Relaxed structures: GeBi2Te4

In GeBi2Te4, one Bi atom in 8 was replaced by K or Er. All runs used one cell of 28 atoms, in which the atoms and the lattice relaxed.

K substituting for Bi in GeBi2Te4 (R-3m), 1 in 8, relaxed in r2SCAN+rVV10 (our DFT code):
{"group": "R3m", "cell": {"a": 8.622, "c": 41.983}, "sites": [["Bi", "3a", 0, 0, 0.5757], ["Bi", "9b", 0.0022, 0.5011, 0.5763], ["Bi", "9b", 0.0123, 0.5061, 0.4286], ["Ge", "3a", 0, 0, 0.9985], ["Ge", "9b", 0.0035, 0.5018, 0.0007], ["K", "3a", 0, 0, 0.4178], ["Te", "3a", 0, 0, 0.134], ["Te", "3a", 0, 0, 0.2927], ["Te", "3a", 0, 0, 0.7065], ["Te", "3a", 0, 0, 0.8671], ["Te", "9b", 0.0021, 0.5011, 0.8671], ["Te", "9b", 0.0038, 0.5019, 0.2916], ["Te", "9b", 0.0159, 0.508, 0.7028], ["Te", "9b", 0.1687, 0.3373, 0.4688]]}

K substituting for Bi in GeBi2Te4 (R-3m), 1 in 8, relaxed in rVV10 (our DFT code):
{"group": "R3m", "cell": {"a": 8.841, "c": 41.967}, "sites": [["Bi", "3a", 0, 0, 0.0751], ["Bi", "9b", 0.0008, 0.5004, 0.0749], ["Bi", "9b", 0.0103, 0.5051, 0.9291], ["Ge", "3a", 0, 0, 0.4994], ["Ge", "9b", 0.0027, 0.5013, 0.501], ["K", "3a", 0, 0, 0.9192], ["Te", "3a", 0, 0, 0.2075], ["Te", "3a", 0, 0, 0.3653], ["Te", "3a", 0, 0, 0.6351], ["Te", "3a", 0, 0, 0.7919], ["Te", "9b", 0.002, 0.501, 0.3654], ["Te", "9b", 0.0052, 0.5026, 0.7907], ["Te", "9b", 0.0152, 0.5076, 0.2043], ["Te", "9b", 0.1689, 0.3377, 0.9702]]}

K substituting for Bi in GeBi2Te4 (R-3m), 1 in 8, relaxed in LDA (CP2K):
{"group": "R3m", "cell": {"a": 8.563, "c": 40.726}, "sites": [["Bi", "3a", 0, 0, 0.0755], ["Bi", "9b", 0.003, 0.5015, 0.0749], ["Bi", "9b", 0.0097, 0.5048, 0.9286], ["Ge", "3a", 0, 0, 0.4992], ["Ge", "9b", 0.003, 0.5015, 0.5005], ["K", "3a", 0, 0, 0.9195], ["Te", "3a", 0, 0, 0.2069], ["Te", "3a", 0, 0, 0.364], ["Te", "3a", 0, 0, 0.6359], ["Te", "3a", 0, 0, 0.7924], ["Te", "9b", 0.0013, 0.5007, 0.3649], ["Te", "9b", 0.0041, 0.5021, 0.7917], ["Te", "9b", 0.0143, 0.5072, 0.2042], ["Te", "9b", 0.1682, 0.3364, 0.9708]]}
